Computed properties of Y2NiTiO6 (P4/mmm)

The starting structure is that of LaTiO3 (Pm-3m), with half of the Ti replaced by Ni and La replaced by Y in one ordered arrangement.

Structure relaxed by PBE in the program VASP. Relaxed separately: the machine-learned potential MACE-MPA-0.

Computing times, on virtual CPUs of a shared server
Method | k-points | One run
PBE (VASP) | 8×8×4 | 2.7 min on 6 CPUs
MACE-MPA-0 | n/a | under 1 s on 1 CPU
One run is the wall time to compute the 10-atom cell from scratch, at fixed geometry with those k-points, plus any analysis of its bands, orbitals and charges, which differs between methods.

A machine-learned potential finds that this structure, once disturbed, distorts and gains at least 284 meV per atom. The density of states is a broadened average over interpolated bands, and can be 20% or more from the value at the Fermi level itself. PBE often misses the gap of magnetic compounds like this one. Bulk Y2NiTiO6 was computed with parallel spins. At its relaxed geometry under PBE, one antiparallel start ends about 195 meV per magnetic atom lower, so the moment, gap and stability given are not the ground state's.

Tetragonal, P4/mmm (No. 123), with a = 3.833 Å, c = 7.711 Å
O 2h (1/2, 1/2, 0.251), 2f (0, 1/2, 0), 2e (0, 1/2, 1/2)
Ti 1d (1/2, 1/2, 1/2)
Ni 1c (1/2, 1/2, 0)
Y 2g (0, 0, 0.219)

At 0 K, MACE-MPA-0 finds it unstable, with imaginary vibration at the zone centre (down to 150i cm⁻¹).

Property | PBE | MACE-MPA-0
Formation energy (eV/atom) | −2.587 | n/a
Spin moment per atom (μB) | 0.05 | n/a
Volume per atom (Å³) | 11.33 | 11.56
Density of states at E_F (states/eV per atom) | 0.19 | n/a

It has no band gap in PBE, and the states at the Fermi level are mainly Ni d and Ti d.

A sample of this composition has been made, with a cell that fits Pnma (Gulay et al., 2025).